Relaxed structures: Co2Si3Ge

In Co2Si3Ge, every Co atom was replaced by Ni, Ru or Pd. Each began in the structure of Co2Si3Ge, and the atoms and the lattice relaxed within its symmetry.

Ni2Si3Ge (Pn-3m), relaxed in PBEsol (VASP):
{"group": "Pn-3m", "origin": 2, "cell": {"a": 5.467}, "sites": [["Ge", "2a", 0.25, 0.25, 0.25], ["Ni", "4b", 0, 0, 0], ["Si", "6d", 0.25, 0.25, 0.75]]}

Ru2Si3Ge (Pn-3m), unstable to distortion according to a learned potential, relaxed in PBEsol (VASP):
{"group": "Pn-3m", "origin": 2, "cell": {"a": 5.691}, "sites": [["Ge", "2a", 0.25, 0.25, 0.25], ["Ru", "4b", 0, 0, 0], ["Si", "6d", 0.25, 0.25, 0.75]]}

Pd2Si3Ge (Pn-3m), unstable to distortion according to a learned potential, relaxed in PBEsol (VASP):
{"group": "Pn-3m", "origin": 2, "cell": {"a": 5.814}, "sites": [["Ge", "2a", 0.25, 0.25, 0.25], ["Pd", "4b", 0, 0, 0], ["Si", "6d", 0.25, 0.25, 0.75]]}

Ru2Si3Ge (Pn-3m), held on the lattice of Co2Si3Ge, relaxed in r2SCAN (VASP):
{"group": "Pn-3m", "origin": 2, "cell": {"a": 5.378}, "sites": [["Ge", "2a", 0.25, 0.25, 0.25], ["Ru", "4b", 0, 0, 0], ["Si", "6d", 0.25, 0.25, 0.75]]}

Ru2Si3Ge (Pn-3m), held on the lattice of Co2Si3Ge, relaxed in PBEsol (VASP):
{"group": "Pn-3m", "origin": 2, "cell": {"a": 5.376}, "sites": [["Ge", "2a", 0.25, 0.25, 0.25], ["Ru", "4b", 0, 0, 0], ["Si", "6d", 0.25, 0.25, 0.75]]}
